BaCaZrPbO6 (C2/m)

This crystal was modelled from Sr2ZrSnO6 (P21/c) by replacing Sn by Pb, then replacing Sr by Ba, then making a 2 + 2 superlattice of Ba and Ca (001) planes (on the ordered crystal's own axes).

Method
VASP relaxed the cell in HSE06, with PBE PAW potentials (O, Ca_sv, Zr_sv, Ba_sv_GW, Pb_d), a 520 eV cutoff, Gaussian smearing of 0.02 eV, 25% exact exchange screened at 0.2 1/Å, and energies, forces and stresses corrected to twice the k-points along each axis by r2SCAN's change. A copy was also relaxed with r2SCAN (VASP) and the machine-learned potential SevenNet-l3i5.

Computing times, on virtual CPUs of a shared Intel Xeon server
Method | k-points | One run
HSE06 (VASP) | 3×3×2 | 27 min on 16 CPUs
r2SCAN (VASP) | 4×4×2 | 4.2 min on 6 CPUs
r2SCAN+rVV10 (VASP) | 4×4×2 | 8.7 min on 2 CPUs
SevenNet-l3i5 | n/a | 1 s on 1 CPU
One run is the wall time to compute the 20-atom cell from scratch, at fixed geometry with those k-points, plus any analysis of its bands, orbitals and charges, which differs between methods. Semilocal runs correct the energies, forces and stresses of HSE06 (VASP) for a coarse k-mesh, and a single run's time leaves them out.

Spin-orbit coupling is left out of the properties listed below, though the crystal holds Pb. The HSE06 k-mesh is coarse, which can put its gap about 0.1 eV off.

Structure
data_BaCaZrPbO6
_symmetry_space_group_name_H-M 'C2/m'
_symmetry_Int_Tables_number 12
_cell_length_a 10.115
_cell_length_b 5.903
_cell_length_c 10.12
_cell_angle_alpha 90
_cell_angle_beta 109.2
_cell_angle_gamma 90
loop_
_atom_site_label
_atom_site_fract_x
_atom_site_fract_y
_atom_site_fract_z
O1 0.1903 0 0.4347
O2 0.3463 0 0.0976
O3 0.0851 0.2606 0.6484
O4 0.1189 0.2521 0.1579
Ca1 0.6082 0 0.3569
Ba1 0.1241 0 0.8756
Zr1 0.258 0 0.2659
Pb1 0 0 0.5
Pb2 0 0.5 0

Properties
Property | HSE06 | r2SCAN | SevenNet-l3i5
Band gap (eV) | 3.74 | 2.56 | n/a
Formation energy (eV/atom) | −2.582 | −2.770 | −2.453
Volume per atom (Å³) | 14.26 | 14.43 | 14.95
Bulk modulus (GPa) | n/a | n/a | 122

Stability
At 0 K, SevenNet-l3i5 finds it unstable, with imaginary vibration in a supercell of 80 atoms (down to 62i cm⁻¹).